Trigonal La3Fe2Sb3O14 from first principles

La3Fe2Sb3O14 was derived from La3Mn2Sb3O14 (R-3m) by replacing Mn by Fe.

How was it computed?
We optimised the atoms and lattice with plane-wave r2SCAN in VASP, keeping the symmetry. For comparison we relaxed it with PBEsol (VASP).

Computing times, on virtual CPUs of a shared Intel Xeon server
Method | k-points | One run
r2SCAN (VASP) | 5×5×5 | 36 min on 16 CPUs
PBEsol (VASP) | 5×5×5 | 2.7 min on 16 CPUs
HSE06 (VASP) | 3×3×3 | 39 min on 16 CPUs
One run is the wall time to compute the 22-atom cell from scratch, at fixed geometry with those k-points, plus any analysis of its bands, orbitals and charges, which differs between methods.

r2SCAN often misses the gap of magnetic compounds like this one. Bulk La3Fe2Sb3O14 was computed with parallel spins. At its relaxed geometry under PBEsol, one antiparallel start ends within 15 meV per magnetic atom, so the true order is left open.

Where are the atoms?
The crystal is trigonal (R-3m). Its primitive cell in extended XYZ format, in Å:
22
Lattice="3.7692 2.1762 5.8844 -3.7692 2.1762 5.8844 0 -4.3523 5.8844" pbc="T T T"
O 0 0 1.965
O 0 0 15.688
O 1.477 -0.853 12.136
O -1.477 0.853 5.517
O 0 1.705 12.136
O 0 -1.705 5.517
O -1.477 -0.853 12.136
O 1.477 0.853 5.517
O 1.62 -0.935 7.814
O -1.62 0.935 9.839
O 0 1.87 7.814
O 0 -1.87 9.839
O -1.62 -0.935 7.814
O 1.62 0.935 9.839
Fe 0 0 0
Fe 0 0 8.827
Sb 0 2.176 5.884
Sb -1.885 -1.088 5.884
Sb 1.885 -1.088 5.884
La 0 -2.176 2.942
La 1.885 1.088 2.942
La -1.885 1.088 2.942

What does the calculation predict?
Property | r2SCAN | PBEsol
Formation energy (eV/atom) | −2.416 | −2.188
Spin moment per atom (μB) | 0.36 | 0.36
Volume per atom (Å³) | 13.16 | 13.08

It has no band gap in r2SCAN, and the states at the Fermi level are mainly Fe d. PBEsol+DMFT in the program w2dynamics has no result, as its self-consistent loop didn't settle.

What is known of its stability?
At 0 K, the machine-learned potential SevenNet-0 finds it unstable, with imaginary vibration at the zone centre (down to 82i cm⁻¹).